Relaxed structures: CuS2

Films of CuS2 with (001) faces were cut to different thicknesses. Each has the bulk's composition, and bare surfaces. The in-plane lattice was held at the bulk's, and all atoms relaxed.

CuS2 (Pa-3), relaxed in PBEsol (GPAW):
{"group": "Pa-3", "cell": {"a": 5.72}, "sites": [["Cu", "4a", 0, 0, 0], ["S", "8c", 0.1028, 0.6028, 0.8972]]}

The (001) surface of CuS2 (Pa-3), 5.7 Å film, relaxed in PBEsol (GPAW):
12
Lattice="5.7197 0 0 0 5.7197 0 0 0 17.0247" pbc="T T F"
S 5.066 2.202 6.466
S 3.513 5.062 6.466
Cu 5.609 0.034 7.259
Cu 2.971 2.894 7.259
S 2.241 0.624 7.462
S 0.618 3.484 7.462
S 5.101 0.624 9.563
S 3.478 3.484 9.563
Cu 2.749 0.034 9.766
Cu 0.111 2.894 9.766
S 2.206 2.202 10.558
S 0.654 5.062 10.558

The (001) surface of CuS2 (Pa-3), 8.6 Å film, relaxed in PBEsol (GPAW):
18
Lattice="5.7197 0 0 0 5.7197 0 0 0 19.879" pbc="T T F"
S 5.09 2.172 6.454
S 3.489 5.032 6.454
Cu 2.957 2.853 7.213
Cu 5.622 5.713 7.213
S 2.268 0.55 7.538
S 0.592 3.41 7.538
S 5.097 0.617 9.415
S 3.483 3.477 9.415
Cu 2.86 0 9.94
Cu 0 2.86 9.94
S 2.237 2.243 10.464
S 0.623 5.102 10.464
S 5.128 2.31 12.341
S 3.452 5.17 12.341
Cu 0.098 0.007 12.666
Cu 2.762 2.866 12.666
S 2.231 0.688 13.425
S 0.629 3.547 13.425

The (001) surface of CuS2 (Pa-3), 11.4 Å film, relaxed in PBEsol (GPAW):
24
Lattice="5.7197 0 0 0 5.7197 0 0 0 22.7333" pbc="T T F"
S 5.082 2.163 6.472
S 3.498 5.023 6.472
Cu 2.946 2.837 7.221
Cu 5.634 5.697 7.221
S 2.262 0.548 7.539
S 0.598 3.408 7.539
S 5.115 0.655 9.401
S 3.465 3.515 9.401
Cu 2.837 0.053 9.915
Cu 0.023 2.913 9.915
S 2.271 2.323 10.545
S 0.589 5.183 10.545
S 5.131 2.323 12.188
S 3.449 5.183 12.188
Cu 5.697 0.053 12.819
Cu 2.883 2.913 12.819
S 2.255 0.655 13.332
S 0.605 3.515 13.332
S 5.122 0.548 15.195
S 3.458 3.408 15.195
Cu 0.086 2.837 15.512
Cu 2.774 5.697 15.512
S 2.222 2.163 16.261
S 0.638 5.023 16.261
